Relaxed structures: HfTiMnRh

Films of HfTiMnRh with (110) faces were cut to different thicknesses. Each has the bulk's composition, and bare surfaces. The in-plane lattice was held at the bulk's, and all atoms relaxed.

HfTiMnRh (P4mm), relaxed in r2SCAN+rVV10:
{"group": "P4mm", "cell": {"a": 3.092, "c": 6.23}, "sites": [["Hf", "1a", 0, 0, 0.9997], ["Mn", "1b", 0.5, 0.5, 0.7481], ["Rh", "1b", 0.5, 0.5, 0.2724], ["Ti", "1a", 0, 0, 0.5271]]}

The (110) surface of HfTiMnRh (P4mm), 4.4 Å film, spin-polarized, relaxed in r2SCAN (doubtful):
8
Lattice="6.2472 0 0 0 4.3871 0 0 0 15.1752" pbc="T T F"
Ti 3.071 2.194 6.388
Hf 6.12 2.194 6.356
Rh 4.546 0 6.657
Mn 1.585 0 6.768
Mn 1.585 2.194 8.408
Rh 4.546 2.194 8.519
Ti 3.071 0 8.788
Hf 6.12 0 8.819

The (110) surface of HfTiMnRh (P4mm), 4.4 Å film, spin-polarized, relaxed in PBEsol:
8
Lattice="6.2123 0 0 0 4.3507 0 0 0 15.1752" pbc="T T F"
Hf 6.127 2.175 6.378
Ti 3.006 2.175 6.498
Rh 4.537 0 6.661
Mn 1.568 0 6.847
Mn 1.568 2.175 8.328
Rh 4.537 2.175 8.514
Ti 3.006 0 8.677
Hf 6.127 0 8.797

The (110) surface of HfTiMnRh (P4mm), 4.4 Å film, spin-polarized, relaxed in r2SCAN+rVV10 (doubtful):
8
Lattice="6.2315 0 0 0 4.3728 0 0 0 15.1752" pbc="T T F"
Ti 3.063 2.186 6.384
Hf 6.108 2.186 6.352
Rh 4.534 0 6.659
Mn 1.579 0 6.77
Mn 1.579 2.186 8.405
Rh 4.534 2.186 8.516
Ti 3.063 0 8.791
Hf 6.108 0 8.823

The (110) surface of HfTiMnRh (P4mm), 6.5 Å film, spin-polarized, relaxed in r2SCAN (doubtful):
12
Lattice="6.2472 0 0 0 4.3871 0 0 0 17.3505" pbc="T T F"
Hf 6.144 2.194 6.303
Ti 3.021 2.194 6.447
Mn 1.583 0 6.55
Rh 4.545 0 6.606
Ti 3.067 0 8.675
Hf 6.179 0 8.675
Mn 1.554 2.194 8.675
Rh 4.582 2.194 8.675
Rh 4.545 0 10.744
Mn 1.583 0 10.8
Ti 3.021 2.194 10.904
Hf 6.144 2.194 11.048

The (110) surface of HfTiMnRh (P4mm), 6.5 Å film, spin-polarized, relaxed in PBEsol:
12
Lattice="6.2123 0 0 0 4.3507 0 0 0 17.3505" pbc="T T F"
Hf 6.18 2.175 6.366
Mn 1.588 0 6.629
Rh 4.522 0 6.615
Ti 2.957 2.175 6.572
Ti 2.965 0 8.675
Hf 6.176 0 8.675
Mn 1.524 2.175 8.675
Rh 4.553 2.175 8.675
Mn 1.588 0 10.721
Rh 4.522 0 10.735
Ti 2.957 2.175 10.778
Hf 6.18 2.175 10.985

The (110) surface of HfTiMnRh (P4mm), 6.5 Å film, spin-polarized, relaxed in r2SCAN+rVV10 (doubtful):
12
Lattice="6.2315 0 0 0 4.3728 0 0 0 17.3505" pbc="T T F"
Hf 6.133 2.186 6.304
Ti 3.014 2.186 6.447
Mn 1.578 0 6.563
Rh 4.533 0 6.611
Ti 3.057 0 8.675
Hf 6.163 0 8.675
Mn 1.549 2.186 8.675
Rh 4.568 2.186 8.675
Rh 4.533 0 10.74
Mn 1.578 0 10.788
Ti 3.014 2.186 10.903
Hf 6.133 2.186 11.047

The (110) surface of HfTiMnRh (P4mm), 8.7 Å film, spin-polarized, relaxed in r2SCAN (doubtful):
16
Lattice="6.2472 0 0 0 4.3871 0 0 0 19.5257" pbc="T T F"
Hf 6.135 2.194 6.274
Ti 3 2.194 6.448
Mn 1.593 0 6.51
Rh 4.525 0 6.631
Mn 1.568 2.194 8.534
Hf 6.223 0 8.647
Rh 4.586 2.194 8.648
Ti 3.015 0 8.706
Ti 3.015 2.194 10.82
Rh 4.586 0 10.878
Hf 6.223 2.194 10.879
Mn 1.568 0 10.992
Rh 4.525 2.194 12.895
Mn 1.593 2.194 13.016
Ti 3 0 13.078
Hf 6.135 0 13.252

The (110) surface of HfTiMnRh (P4mm), 8.7 Å film, spin-polarized, relaxed in PBEsol:
16
Lattice="6.2123 0 0 0 4.3507 0 0 0 19.5257" pbc="T T F"
Hf 6.185 2.175 6.351
Rh 4.506 0 6.632
Ti 2.961 2.175 6.554
Mn 1.59 0 6.657
Mn 1.548 2.175 8.617
Ti 2.957 0 8.693
Hf 6.192 0 8.651
Rh 4.536 2.175 8.665
Ti 2.957 2.175 10.833
Mn 1.548 0 10.909
Rh 4.536 0 10.861
Hf 6.192 2.175 10.874
Mn 1.59 2.175 12.869
Rh 4.506 2.175 12.894
Ti 2.961 0 12.972
Hf 6.185 0 13.174

The (110) surface of HfTiMnRh (P4mm), 8.7 Å film, spin-polarized, relaxed in r2SCAN+rVV10 (doubtful):
16
Lattice="6.2315 0 0 0 4.3728 0 0 0 19.5257" pbc="T T F"
Hf 6.126 2.186 6.288
Mn 1.591 0 6.52
Ti 2.992 2.186 6.464
Rh 4.514 0 6.64
Mn 1.56 2.186 8.559
Ti 3 0 8.713
Hf 6.212 0 8.653
Rh 4.572 2.186 8.652
Ti 3 2.186 10.812
Rh 4.572 0 10.874
Hf 6.212 2.186 10.873
Mn 1.56 0 10.967
Rh 4.514 2.186 12.886
Mn 1.591 2.186 13.006
Ti 2.992 0 13.061
Hf 6.126 0 13.238

The (110) surface of HfTiMnRh (P4mm), 10.9 Å film, spin-polarized, relaxed in r2SCAN (doubtful):
20
Lattice="6.2472 0 0 0 4.3871 0 0 0 21.701" pbc="T T F"
Hf 6.133 2.194 6.281
Mn 1.603 0 6.442
Ti 2.996 2.194 6.48
Rh 4.519 0 6.62
Hf 6.232 0 8.624
Mn 1.561 2.194 8.558
Ti 2.994 0 8.712
Rh 4.578 2.194 8.654
Mn 1.575 0 10.85
Rh 4.568 0 10.85
Hf 0.013 2.194 10.85
Ti 2.975 2.194 10.85
Ti 2.994 0 12.989
Rh 4.578 2.194 13.047
Hf 6.232 0 13.077
Mn 1.561 2.194 13.143
Rh 4.519 0 15.081
Ti 2.996 2.194 15.221
Mn 1.603 0 15.259
Hf 6.133 2.194 15.42

The (110) surface of HfTiMnRh (P4mm), 10.9 Å film, spin-polarized, relaxed in PBEsol:
20
Lattice="6.2123 0 0 0 4.3507 0 0 0 21.701" pbc="T T F"
Hf 6.176 2.175 6.34
Mn 1.589 0 6.626
Rh 4.499 0 6.632
Ti 2.957 2.175 6.559
Hf 6.195 0 8.639
Mn 1.55 2.175 8.632
Ti 2.953 0 8.704
Rh 4.537 2.175 8.672
Mn 1.571 0 10.85
Rh 4.532 0 10.85
Hf 0.009 2.175 10.85
Ti 2.948 2.175 10.85
Ti 2.953 0 12.997
Rh 4.537 2.175 13.029
Hf 6.195 0 13.062
Mn 1.55 2.175 13.069
Mn 1.589 0 15.075
Rh 4.499 0 15.069
Ti 2.957 2.175 15.142
Hf 6.176 2.175 15.361

The (110) surface of HfTiMnRh (P4mm), 10.9 Å film, spin-polarized, relaxed in r2SCAN+rVV10 (doubtful):
20
Lattice="6.2315 0 0 0 4.3728 0 0 0 21.701" pbc="T T F"
Hf 6.118 2.186 6.289
Mn 1.599 0 6.454
Ti 2.99 2.186 6.49
Rh 4.507 0 6.631
Hf 6.218 0 8.631
Mn 1.556 2.186 8.568
Ti 2.985 0 8.718
Rh 4.565 2.186 8.662
Mn 1.571 0 10.85
Rh 4.557 0 10.85
Hf 0.014 2.186 10.85
Ti 2.968 2.186 10.85
Ti 2.985 0 12.983
Rh 4.565 2.186 13.039
Hf 6.218 0 13.07
Mn 1.556 2.186 13.133
Rh 4.507 0 15.07
Mn 1.599 0 15.247
Ti 2.99 2.186 15.211
Hf 6.118 2.186 15.412
